Computed properties of Ba3PdO4 (I4/mmm)

Ba3PdO4 was built from Ba3PtO4 (I4/mmm) by replacing Pt by Pd.

Method
The geometry is from r2SCAN (VASP, 520 eV cutoff) under symmetry constraints. Single-point runs followed with the hybrid HSE06 (VASP). Values from PBEsol (VASP) and the machine-learned potential PET-MAD-S 1.6 follow a separate relaxation.

Computing times, on virtual CPUs of a shared Intel Xeon server
Method | k-points | One run
r2SCAN (VASP) | 8×8×8 | not given
PBEsol (VASP) | 8×8×8 | not given
LAK (VASP) | 8×8×8 | not given
v2-sregTM (VASP) | 8×8×8 | not given
RS-DDH (VASP) | 5×5×5 | not given
HSE06 (VASP) | 5×5×5 | not given
PET-MAD-S 1.6 | n/a | under 1 s on 1 CPU
PBEsol+DMFT (w2dynamics) | 8×8×8 | 11 min on 8 CPUs
One run is the wall time to compute the 8-atom cell from scratch, at fixed geometry with those k-points, plus any analysis of its bands, orbitals and charges, which differs between methods. One run of RS-DDH (VASP) leaves out the run for its permittivity. DMFT's k-points and times are for primitive cells, which can have fewer atoms, and one run covers its bands and all the iterations of its loop.

A machine-learned potential finds that this structure, once disturbed, distorts and gains at least 13 meV per atom.

Properties
Property | Method and value
Band gap (eV) | r2SCAN gives 2.41, HSE06 gives 3.71, PBEsol gives 2.10
Formation energy (eV/atom) | r2SCAN gives −2.305, PBEsol gives −2.170
Volume per atom (Å³) | r2SCAN gives 18.13, PBEsol gives 17.55, PET-MAD-S 1.6 gives 18.07
Bulk modulus (GPa) | PET-MAD-S 1.6 gives 89

In r2SCAN the gap is indirect; the valence edge is mainly Pd d and O p; the conduction edge is mainly Pd d and O p. Dynamical mean-field theory (PBEsol+DMFT in w2dynamics; U = 5.2 eV and J = 0.7 eV on Pd d; a static U of 8 eV on O p) describes the paramagnet at 600 K. Such results depend on U and J, and a gap is typically 0.6 eV off. The paramagnet is an insulator, whose states are 63% Pd d just below the gap and 55% just above. It has a gap of about 2.9 eV and no large unscreened d moment.

Stability
At 0 K, PET-MAD-S 1.6 finds it unstable, with imaginary vibration at the zone centre (down to 57i cm⁻¹).

Structure
The crystal is tetragonal (I4/mmm). Its primitive cell in POSCAR format:
Ba3PdO4
1.0
-3.1969 3.1969 3.5471
3.1969 -3.1969 3.5471
3.1969 3.1969 -3.5471
O Ba Pd
4 3 1
Direct
0.2744 0.2744 0.5488
0.7256 0.7256 0.4512
0.2744 0.7256 0
0.7256 0.2744 0
0 0 0
0.75 0.25 0.5
0.25 0.75 0.5
0.5 0.5 0